BaFe3Mn4O12 (Im-3)

The starting structure is that of CaCo4Cu3O12 (Im-3), with Co replaced by Mn, Ca replaced by Ba, and Cu replaced by Fe.

Method
VASP relaxed the atoms and the lattice in PBE+U, with PBE PAW potentials (O, Mn_pv, Fe_pv, Ba_sv_GW), a 520 eV cutoff, Gaussian smearing of 0.05 eV, U = 3.9 eV on Mn d, U = 5.3 eV on Fe d and 4×4×4 k-points along the computed cell's own vectors. r2SCAN was run once at that geometry, with no U, from the same starting spins. The spins are collinear and spin–orbit coupling is left out, so no moment has an orbital part. An atom's moment is the part within a sphere round it, so the atoms' moments needn't add up to the cell's. In a test, such moments on V to Ni lay typically 0.2 to 0.4 μB from measured ordered moments. In a test, a search of spin orders like the one below ended with antiparallel spins for three in four known antiferromagnets, and with parallel ones for seven in eight ferromagnets.

Computing times, on virtual CPUs of a shared server
Method | k-points | Work | Runs | Total CPU time
PBE+U (VASP) | 4×4×4 | 1 cell of 20 atoms, relaxed | 8 | 2.8 h
r2SCAN (VASP) | 4×4×4 | 1 cell of 20 atoms, fixed geometry | 1 | 18 min
A total includes any relaxation, mostly from another method's geometry, and further runs for band edges, spin states, other properties or references, whose cells and meshes can differ.

A machine-learned potential finds that the relaxed structure, once disturbed, distorts and gains about 27 meV per atom or more. In a metal, r2SCAN tends to overstate moments. The PBE+U formation energy is against the pure elements, each relaxed by the same method but with no U on Mn or Fe. It includes the fitted corrections of Wang et al. (2021) that the Materials Project uses: −0.687 eV for each O, −1.668 eV for each Mn and −2.256 eV for each Fe. In a test on known compounds, such values lay typically 0.05 eV per atom from measured enthalpies, and over 0.18 in one case of ten. It doesn't show whether the crystal is stable against other compounds.

Structure
The crystal is cubic, Im-3 (No. 204), with a = 7.581 Å. These and the sites are of the conventional cell, and the computed one has 20 atoms.

Element | Site | Position | Spin moment in PBE+U (μB) | Spin moment in r2SCAN (μB)
O | 24g | 0, 0.1874, 0.3139 | −0.18 | −0.14
Mn | 8c | 1/4, 1/4, 1/4 | 3.79 | 3.47
Fe | 6b | 0, 0, 1/2 | −4.26 | −4.02
Ba | 2a | 0, 0, 0 | −0.01 | −0.01

Results
Property | Method and value
Net spin moment of the 20-atom cell | PBE+U gives 0.00 μB, r2SCAN gives 0.00 μB
Formation energy | PBE+U gives −1.879 eV/atom
Volume | PBE+U gives 10.89 Å³ per atom

In PBE+U the state given has antiparallel spins that cancel, and no gap or one of under 0.1 eV. Its spins started with sizes of 5 μB on Mn and 5 μB on Fe. The crystal was first relaxed from a start with parallel spins, and two other patterns of signs were then tried at that geometry. The lower lay 24 meV per atom of Fe or Mn below the first state, so it was relaxed in its turn and is the one given. The first had parallel spins, with a net moment of 30.00 μB for this cell. An order that wasn't tried may lie lower. The relaxation kept the symmetry of the atoms and their starting spins. Any distortions of under 0.02 Å were then averaged out.